Crystal record: Zr4Rh4BiSb3 (P-43m)

This crystal was built from ZrRhSb (F-43m) by replacing 25% of the Sb by Bi in an ordered pattern.

We optimised the atoms and lattice with plane-wave r2SCAN in our DFT code, keeping the symmetry. We then ran the hybrid HSE06 (our DFT code) and the hybrid B1WC (VASP) on the result. For comparison we relaxed it with PBEsol (our DFT code).

Computing times, on virtual CPUs of a shared AMD EPYC server
Method | k-points | One run
r2SCAN (our DFT code) | 4×4×4 | 40 s on 1 CPU
PBEsol (our DFT code) | 4×4×4 | 21 s on 1 CPU
SCAN (GPAW) | 4×4×4 | not given
B1WC (VASP) | 2×2×2 | not given
HSE06 (our DFT code) | 2×2×2 | 33 s on 1 CPU
One run is the wall time to compute the 12-atom cell from scratch, at fixed geometry with those k-points, plus any analysis of its bands, orbitals and charges, which differs between methods.

Spin-orbit coupling is left out of the properties listed below, though the crystal holds Bi and Sb. B1WC is a global hybrid on the Wu-Cohen GGA, made for ferroelectric oxides.

Property | Method and value
Band gap (eV) | r2SCAN gives 1.26, HSE06 gives 1.49, PBEsol gives 1.18, B1WC gives 1.84
Formation energy (eV/atom) | r2SCAN gives −1.065, PBEsol gives −0.954
Volume per atom (Å³) | r2SCAN gives 21.07, PBEsol gives 20.62
Bulk modulus (GPa) | PBEsol gives 148
Harmonic-mean electron mass (m_e) | r2SCAN gives 1.580, PBEsol gives 1.660
Harmonic-mean hole mass (m_e) | r2SCAN gives 0.39, PBEsol gives 0.42
Shear modulus (GPa) | PBEsol gives 66
Debye temperature from elasticity (K) | PBEsol gives 327

In r2SCAN the gap is direct in this ordered cell; the valence edge is mainly Zr d; the conduction edge is mainly Zr d and Rh d.

At 0 K, r2SCAN finds no imaginary vibration at the zone centre.

The crystal is cubic (P-43m). Its primitive cell in extended XYZ format, in Å:
12
Lattice="-6.3238 0 0 0 0 6.3238 0 6.3238 0" pbc="T T T"
Zr 0 0 0
Zr 0 3.162 3.162
Zr -3.162 3.162 0
Zr -3.162 0 3.162
Rh -1.561 4.763 4.763
Rh -1.561 1.561 1.561
Rh -4.763 1.561 4.763
Rh -4.763 4.763 1.561
Bi -3.162 3.162 3.162
Sb -3.162 0 0
Sb 0 0 3.162
Sb 0 3.162 0